Relaxed structures: SbS2

Sheets with different numbers of (001) layers were taken from layered SbS2, stacked as in the bulk. Each sheet stands free in vacuum, and its atoms and in-plane lattice relaxed.

SbS2 (C2/m), relaxed in rVV10 (VASP):
{"group": "C2/m", "cell": {"a": 13.915, "b": 4.019, "c": 5.505, "beta": 108.45}, "sites": [["S", "4i", 0.0054, 0.5, 0.3151], ["S", "4i", 0.2179, 0, 0.7303], ["Sb", "4i", 0.1423, 0, 0.2523]]}

A sheet of SbS2 (C2/m), 1 layer, relaxed in HSE06+D3 (VASP):
6
Lattice="7.1171 0.0172 0 -1.0844 3.7589 0 0 0 15.5849" pbc="T T F"
S 3.311 0.955 6.586
Sb 4.631 3.372 6.613
S -0.105 2.006 6.856
S 0.663 2.227 8.729
Sb 3.044 0.878 8.972
S 4.363 3.295 8.999

A sheet of SbS2 (C2/m), 1 layer, relaxed in rVV10 (VASP):
6
Lattice="7.1989 -0.0115 0 -1.1123 3.8556 0 0 0 15.5849" pbc="T T F"
S 3.313 0.956 6.549
Sb 4.676 3.437 6.596
S -0.077 2.066 6.822
S 0.624 2.268 8.763
Sb 3.07 0.885 8.989
S 4.432 3.367 9.036

A sheet of SbS2 (C2/m), 1 layer, relaxed in r2SCAN+D3(BJ) (our DFT code):
6
Lattice="7.1264 0.0251 0 -1.0816 3.7494 0 0 0 15.5849" pbc="T T F"
S 3.299 0.952 6.592
Sb 4.634 3.368 6.591
S -0.094 2.004 6.843
S 0.657 2.22 8.742
Sb 3.055 0.881 8.994
S 4.391 3.297 8.993

A sheet of SbS2 (C2/m), 2 layers, relaxed in HSE06+D3 (VASP):
12
Lattice="7.1163 0.015 0 -1.0854 3.7626 0 0 0 20.806" pbc="T T F"
S 3.297 0.951 6.587
Sb 4.596 3.364 6.582
S -0.143 1.997 6.878
S 0.641 2.223 8.746
Sb 3.056 0.881 9.001
S 4.337 3.289 8.976
Sb 0.227 0.066 11.805
S 4.976 1.436 11.831
S 1.556 2.487 12.06
S 2.34 2.713 13.928
Sb 4.717 1.361 14.224
S 6.016 3.773 14.219

A sheet of SbS2 (C2/m), 2 layers, relaxed in rVV10 (VASP):
12
Lattice="7.2213 -0.0055 0 -1.1125 3.8565 0 0 0 20.806" pbc="T T F"
S 3.339 0.963 6.532
Sb 4.676 3.438 6.541
S -0.098 2.06 6.841
S 0.632 2.271 8.777
Sb 3.116 0.899 9.013
S 4.43 3.367 8.991
Sb 0.212 0.061 11.793
S 5.007 1.444 11.815
S 1.584 2.546 12.029
S 2.314 2.756 13.965
Sb 4.762 1.374 14.265
S 6.098 3.848 14.274

A sheet of SbS2 (C2/m), 2 layers, relaxed in r2SCAN+D3(BJ) (our DFT code):
12
Lattice="7.1219 0.0183 0 -1.0845 3.7595 0 0 0 20.806" pbc="T T F"
S 3.258 0.94 6.596
Sb 4.571 3.355 6.568
S -0.158 1.991 6.875
S 0.609 2.212 8.77
Sb 3.043 0.878 9.027
S 4.335 3.287 8.977
Sb 0.242 0.07 11.779
S 4.988 1.439 11.829
S 1.593 2.496 12.036
S 2.359 2.717 13.931
S 0.028 0.008 14.21
Sb 4.752 1.371 14.238

A sheet of SbS2 (C2/m), 4 layers, relaxed in HSE06+D3 (VASP):
24
Lattice="7.1124 0.0124 0 -1.0862 3.7653 0 0 0 31.2482" pbc="T T F"
S 3.232 0.932 6.623
Sb 4.528 3.346 6.613
S -0.208 1.979 6.913
S 0.577 2.206 8.78
Sb 2.994 0.864 9.039
S 4.271 3.271 9.007
Sb 0.162 0.047 11.783
S 4.928 1.422 11.851
S 1.487 2.468 12.097
S 2.289 2.7 13.96
S 5.962 3.759 14.204
Sb 4.703 1.357 14.274
Sb 1.858 0.536 16.974
S -0.487 1.899 17.044
S 3.186 2.958 17.289
S 3.988 3.19 19.151
S 1.633 0.471 19.397
Sb 6.399 1.846 19.466
Sb 3.567 1.029 22.209
S 1.204 2.387 22.242
S 4.898 3.452 22.468
S 5.683 3.679 24.336
S 3.329 0.96 24.625
Sb 0.947 2.313 24.635

A sheet of SbS2 (C2/m), 4 layers, relaxed in rVV10 (VASP):
24
Lattice="7.2216 -0.0058 0 -1.1127 3.8572 0 0 0 31.2482" pbc="T T F"
S 3.301 0.952 6.506
Sb 4.635 3.426 6.506
S -0.138 2.049 6.81
S 0.594 2.261 8.746
Sb 3.083 0.889 8.99
S 4.393 3.356 8.958
Sb 0.173 0.05 11.713
S 4.993 1.44 11.793
S 1.547 2.535 12.033
S 2.301 2.753 13.967
S 6.077 3.842 14.206
Sb 4.79 1.382 14.288
Sb 1.867 0.539 16.96
S -0.532 1.936 17.042
S 3.244 3.025 17.281
S 3.998 3.242 19.216
S 1.664 0.48 19.455
Sb 6.484 1.871 19.535
Sb 3.574 1.031 22.258
S 1.152 2.421 22.29
S 4.95 3.517 22.502
S 5.683 3.728 24.439
S 3.356 0.968 24.742
Sb 0.909 2.351 24.742

A sheet of SbS2 (C2/m), 4 layers, relaxed in r2SCAN+D3(BJ) (our DFT code):
24
Lattice="7.1208 0.017 0 -1.085 3.7613 0 0 0 31.2482" pbc="T T F"
S 3.22 0.929 6.612
Sb 4.529 3.344 6.581
S -0.199 1.98 6.89
S 0.568 2.201 8.785
Sb 3.004 0.866 9.046
S 4.292 3.275 8.991
Sb 0.16 0.046 11.757
S 4.923 1.42 11.846
S 1.505 2.471 12.074
S 2.287 2.697 13.967
S 5.991 3.765 14.196
Sb 4.718 1.361 14.287
Sb 1.852 0.534 16.961
S -0.506 1.891 17.052
S 3.198 2.96 17.281
S 3.98 3.185 19.174
S 1.648 0.475 19.402
Sb 6.41 1.849 19.491
Sb 3.567 1.029 22.202
S 1.193 2.381 22.257
S 4.917 3.456 22.463
S 5.684 3.677 24.358
S 3.351 0.967 24.636
Sb 0.956 2.313 24.667
